Relaxed structures: Ca2LaTaN4

In Ca2LaTaN4, every Ca atom was replaced by Zn or Cd. Each began in the structure of Ca2LaTaN4, and the atoms and the lattice relaxed within its symmetry.

Cd2LaTaN4 (I-4m2), held on the lattice of Ca2LaTaN4, relaxed in PBEsol (Quantum ESPRESSO):
{"group": "I-4m2", "cell": {"a": 4.702, "c": 10.16}, "sites": [["Cd", "2b", 0, 0, 0.5], ["Cd", "2d", 0, 0.5, 0.75], ["La", "2c", 0, 0.5, 0.25], ["N", "4e", 0, 0, 0.1978], ["N", "4f", 0, 0.5, 0.0003], ["Ta", "2a", 0, 0, 0]]}
